Magnetic moments of Cs2RbFeF5 (P4/mbm)

The starting structure is that of RbK2PdF5 (P4/mbm), with Pd replaced by Fe, and K replaced by Cs.

VASP relaxed the atoms and the lattice in PBE+U, with PBE PAW potentials (F, Fe_pv, Rb_sv, Cs_sv), a 520 eV cutoff, Gaussian smearing of 0.05 eV, U = 5.3 eV on Fe d and 3×3×3 k-points along the computed cell's own vectors. r2SCAN was run once at that geometry, with no U, from the same starting spins. The spins are collinear and spin–orbit coupling is left out, so no moment has an orbital part. An atom's moment is the part within a sphere round it, so the atoms' moments needn't add up to the cell's. In a test, such moments on V to Ni lay typically 0.2 to 0.4 μB from measured ordered moments. In a test, a search of spin orders like the one below ended with antiparallel spins for three in four known antiferromagnets, and with parallel ones for seven in eight ferromagnets.

Computing times, on virtual CPUs of a shared Intel Xeon server
Method | k-points | Work | Runs | Total CPU time
PBE+U (VASP) | 3×3×3 | 1 cell of 18 atoms, relaxed | 3 | 50 min
r2SCAN (VASP) | 3×3×3 | 1 cell of 18 atoms, fixed geometry | 1 | 62 min
A total includes any relaxation, mostly from another method's geometry, and further runs for band edges, spin states, other properties or references, whose cells and meshes can differ.

A machine-learned potential finds that the relaxed structure, once disturbed, distorts and gains about 28 meV per atom or more. The PBE+U formation energy is against the pure elements, each relaxed by the same method but with no U on Fe. It includes the fitted corrections of Wang et al. (2021) that the Materials Project uses: −0.462 eV for each F and −2.256 eV for each Fe. In a test on known compounds, such values lay typically 0.05 eV per atom from measured enthalpies, and over 0.18 in one case of ten. It doesn't show whether the crystal is stable against other compounds.

The crystal is tetragonal, P4/mbm (No. 127), with a = 7.899 Å, c = 6.876 Å. These and the sites are of the conventional cell, and the computed one has 18 atoms.

Element | Site | Position | Spin moment in PBE+U (μB) | Spin moment in r2SCAN (μB)
F | 8k | 0.3736, 0.1264, 0.1978 | 0.04 | 0.07
F | 2b | 0, 0, 1/2 | 0.00 | 0.00
Fe | 2d | 0, 1/2, 0 | 3.77 | 3.70
Rb | 2a | 0, 0, 0 | 0.00 | 0.00
Cs | 4h | 0.1784, 0.3216, 1/2 | 0.00 | 0.00

Property | Method and value
Net spin moment of the 18-atom cell | PBE+U gives 8.00 μB, r2SCAN gives 8.00 μB
Formation energy | PBE+U gives −2.761 eV/atom
Volume | PBE+U gives 23.84 Å³ per atom

In PBE+U the state given has parallel spins, and a gap at the computed k-points. Its spins started with sizes of 5 μB on Fe. The crystal was first relaxed from a start with parallel spins, and one other pattern of signs was then tried at that geometry. The first state is the one given. The other had antiparallel spins that cancel, and lay within 1 meV per atom of Fe of it, above or below. So small a difference leaves the true order open. The relaxation kept the symmetry of the atoms and their starting spins. Any distortions of under 0.02 Å were then averaged out.